Relaxed structures: Ti3Nb3Al2C4

In Ti3Nb3Al2C4, every Nb atom was replaced by V, Mo, Ta or W. Each began in the structure of Ti3Nb3Al2C4, and the atoms and the lattice relaxed within its symmetry.

Ti3V3Al2C4 (P3m1), relaxed in r2SCAN (VASP):
{"group": "P3m1", "cell": {"a": 2.994, "c": 18.142}, "sites": [["Al", "1a", 0, 0, 0.2483], ["Al", "1a", 0, 0, 0.7426], ["C", "1b", "1/3", "2/3", 0.0744], ["C", "1b", "1/3", "2/3", 0.4356], ["C", "1c", "2/3", "1/3", 0.5691], ["C", "1c", "2/3", "1/3", 0.9303], ["Ti", "1a", 0, 0, 0.0017], ["Ti", "1b", "1/3", "2/3", 0.8686], ["Ti", "1c", "2/3", "1/3", 0.373], ["V", "1a", 0, 0, 0.5015], ["V", "1b", "1/3", "2/3", 0.6242], ["V", "1c", "2/3", "1/3", 0.1308]]}

Ti3V3Al2C4 (P3m1), relaxed in PBEsol (VASP):
{"group": "P3m1", "cell": {"a": 2.977, "c": 18.025}, "sites": [["Al", "1a", 0, 0, 0.2484], ["Al", "1a", 0, 0, 0.7428], ["C", "1b", "1/3", "2/3", 0.0739], ["C", "1b", "1/3", "2/3", 0.4357], ["C", "1c", "2/3", "1/3", 0.5687], ["C", "1c", "2/3", "1/3", 0.9305], ["Ti", "1a", 0, 0, 0.0019], ["Ti", "1b", "1/3", "2/3", 0.8692], ["Ti", "1c", "2/3", "1/3", 0.3733], ["V", "1a", 0, 0, 0.5016], ["V", "1b", "1/3", "2/3", 0.6239], ["V", "1c", "2/3", "1/3", 0.1302]]}

Ti3Mo3Al2C4 (P3m1), relaxed in r2SCAN (VASP):
{"group": "P3m1", "cell": {"a": 3.032, "c": 18.653}, "sites": [["Al", "1a", 0, 0, 0.2468], ["Al", "1a", 0, 0, 0.7508], ["C", "1b", "1/3", "2/3", 0.0688], ["C", "1b", "1/3", "2/3", 0.4285], ["C", "1c", "2/3", "1/3", 0.5695], ["C", "1c", "2/3", "1/3", 0.9313], ["Mo", "1a", 0, 0, 0.4962], ["Mo", "1b", "1/3", "2/3", 0.6341], ["Mo", "1c", "2/3", "1/3", 0.1313], ["Ti", "1a", 0, 0, 0.0021], ["Ti", "1b", "1/3", "2/3", 0.872], ["Ti", "1c", "2/3", "1/3", 0.3685]]}

Ti3Mo3Al2C4 (P3m1), relaxed in PBEsol (VASP):
{"group": "P3m1", "cell": {"a": 3.013, "c": 18.543}, "sites": [["Al", "1a", 0, 0, 0.247], ["Al", "1a", 0, 0, 0.7513], ["C", "1b", "1/3", "2/3", 0.0685], ["C", "1b", "1/3", "2/3", 0.4287], ["C", "1c", "2/3", "1/3", 0.5694], ["C", "1c", "2/3", "1/3", 0.9316], ["Mo", "1a", 0, 0, 0.4962], ["Mo", "1b", "1/3", "2/3", 0.6336], ["Mo", "1c", "2/3", "1/3", 0.1307], ["Ti", "1a", 0, 0, 0.0019], ["Ti", "1b", "1/3", "2/3", 0.8723], ["Ti", "1c", "2/3", "1/3", 0.3687]]}

Ti3Ta3Al2C4 (P3m1), relaxed in r2SCAN (VASP):
{"group": "P3m1", "cell": {"a": 3.1, "c": 18.725}, "sites": [["Al", "1a", 0, 0, 0.2501], ["Al", "1a", 0, 0, 0.7534], ["C", "1b", "1/3", "2/3", 0.0669], ["C", "1b", "1/3", "2/3", 0.4271], ["C", "1c", "2/3", "1/3", 0.5691], ["C", "1c", "2/3", "1/3", 0.9305], ["Ta", "1a", 0, 0, 0.4989], ["Ta", "1b", "1/3", "2/3", 0.633], ["Ta", "1c", "2/3", "1/3", 0.1304], ["Ti", "1a", 0, 0, 0.9998], ["Ti", "1b", "1/3", "2/3", 0.873], ["Ti", "1c", "2/3", "1/3", 0.3679]]}

Ti3Ta3Al2C4 (P3m1), relaxed in PBEsol (VASP):
{"group": "P3m1", "cell": {"a": 3.085, "c": 18.603}, "sites": [["Al", "1a", 0, 0, 0.2502], ["Al", "1a", 0, 0, 0.7539], ["C", "1b", "1/3", "2/3", 0.0663], ["C", "1b", "1/3", "2/3", 0.4268], ["C", "1c", "2/3", "1/3", 0.5691], ["C", "1c", "2/3", "1/3", 0.9308], ["Ta", "1a", 0, 0, 0.4987], ["Ta", "1b", "1/3", "2/3", 0.6328], ["Ta", "1c", "2/3", "1/3", 0.1297], ["Ti", "1a", 0, 0, 0.9997], ["Ti", "1b", "1/3", "2/3", 0.8738], ["Ti", "1c", "2/3", "1/3", 0.3681]]}

Ti3W3Al2C4 (P3m1), relaxed in r2SCAN (VASP):
{"group": "P3m1", "cell": {"a": 3.028, "c": 18.682}, "sites": [["Al", "1a", 0, 0, 0.2471], ["Al", "1a", 0, 0, 0.7514], ["C", "1b", "1/3", "2/3", 0.0686], ["C", "1b", "1/3", "2/3", 0.4288], ["C", "1c", "2/3", "1/3", 0.5688], ["C", "1c", "2/3", "1/3", 0.9313], ["Ti", "1a", 0, 0, 0.0019], ["Ti", "1b", "1/3", "2/3", 0.8719], ["Ti", "1c", "2/3", "1/3", 0.3681], ["W", "1a", 0, 0, 0.4955], ["W", "1b", "1/3", "2/3", 0.635], ["W", "1c", "2/3", "1/3", 0.1317]]}

Ti3W3Al2C4 (P3m1), relaxed in PBEsol (VASP):
{"group": "P3m1", "cell": {"a": 3.012, "c": 18.585}, "sites": [["Al", "1a", 0, 0, 0.2473], ["Al", "1a", 0, 0, 0.7521], ["C", "1b", "1/3", "2/3", 0.068], ["C", "1b", "1/3", "2/3", 0.4286], ["C", "1c", "2/3", "1/3", 0.5687], ["C", "1c", "2/3", "1/3", 0.9315], ["Ti", "1a", 0, 0, 0.0017], ["Ti", "1b", "1/3", "2/3", 0.8725], ["Ti", "1c", "2/3", "1/3", 0.3683], ["W", "1a", 0, 0, 0.4955], ["W", "1b", "1/3", "2/3", 0.6347], ["W", "1c", "2/3", "1/3", 0.131]]}

Ti3V3Al2C4 (P3m1), held on the lattice of Ti3Nb3Al2C4, relaxed in r2SCAN (VASP):
{"group": "P3m1", "cell": {"a": 3.108, "c": 18.769}, "sites": [["Al", "1a", 0, 0, 0.2476], ["Al", "1a", 0, 0, 0.7418], ["C", "1b", "1/3", "2/3", 0.0733], ["C", "1b", "1/3", "2/3", 0.4366], ["C", "1c", "2/3", "1/3", 0.5682], ["C", "1c", "2/3", "1/3", 0.9315], ["Ti", "1a", 0, 0, 0.0022], ["Ti", "1b", "1/3", "2/3", 0.8731], ["Ti", "1c", "2/3", "1/3", 0.3775], ["V", "1a", 0, 0, 0.5016], ["V", "1b", "1/3", "2/3", 0.62], ["V", "1c", "2/3", "1/3", 0.1266]]}

Ti3V3Al2C4 (P3m1), held on the lattice of Ti3Nb3Al2C4, relaxed in PBEsol (VASP):
{"group": "P3m1", "cell": {"a": 3.09, "c": 18.631}, "sites": [["Al", "1a", 0, 0, 0.2475], ["Al", "1a", 0, 0, 0.742], ["C", "1b", "1/3", "2/3", 0.0727], ["C", "1b", "1/3", "2/3", 0.4369], ["C", "1c", "2/3", "1/3", 0.5676], ["C", "1c", "2/3", "1/3", 0.932], ["Ti", "1a", 0, 0, 0.0024], ["Ti", "1b", "1/3", "2/3", 0.874], ["Ti", "1c", "2/3", "1/3", 0.378], ["V", "1a", 0, 0, 0.5017], ["V", "1b", "1/3", "2/3", 0.6195], ["V", "1c", "2/3", "1/3", 0.1259]]}
